Pt8Al2Te (P4/mmm)

This crystal was derived from Pt8In2Te (P4/mmm; itself made from Pd8In2Se by substitution) by replacing In by Al.

Method
The geometry is from PBEsol (VASP, 450 eV cutoff) under symmetry constraints. Values from the machine-learned potential SevenNet-0 follow a separate relaxation.

Computing times, on virtual CPUs of a shared server
Method | k-points | One run
PBEsol (VASP) | 8×8×3 | 2.5 min on 1 CPU
SevenNet-0 | n/a | under 1 s on 1 CPU
One run is the wall time to compute the 11-atom cell from scratch, at fixed geometry with those k-points, plus any analysis of its bands, orbitals and charges, which differs between methods.

A machine-learned potential finds that this structure, once disturbed, distorts and gains at least 10 meV per atom. The density of states is a broadened average over interpolated bands, and can be 20% or more from the value at the Fermi level itself.

Structure
The crystal is tetragonal (P4/mmm). Its primitive cell in extended XYZ format, in Å:
11
Lattice="-3.9194 0 0 0 -3.9194 0 0 0 11.3788" pbc="T T T"
Al -1.96 -1.96 9.475
Al -1.96 -1.96 1.904
Te 0 0 5.689
Pt -1.96 0 0
Pt 0 -1.96 0
Pt -1.96 0 7.569
Pt 0 -1.96 7.569
Pt -1.96 0 3.809
Pt 0 -1.96 3.809
Pt 0 0 9.471
Pt 0 0 1.908

Stability
At 0 K, SevenNet-0 finds it unstable, with imaginary vibration in a supercell of 44 atoms (down to 46i cm⁻¹).

Properties
Method | Formation energy (eV/atom) | Volume per atom (Å³) | Bulk modulus (GPa) | Density of states within 0.4 eV of E_F (states/eV per atom)
PBEsol | −0.533 | 15.89 | n/a | 0.43
SevenNet-0 | −0.540 | 16.71 | 148 | n/a

It has no band gap in PBEsol, and the states at the Fermi level are mainly Pt d.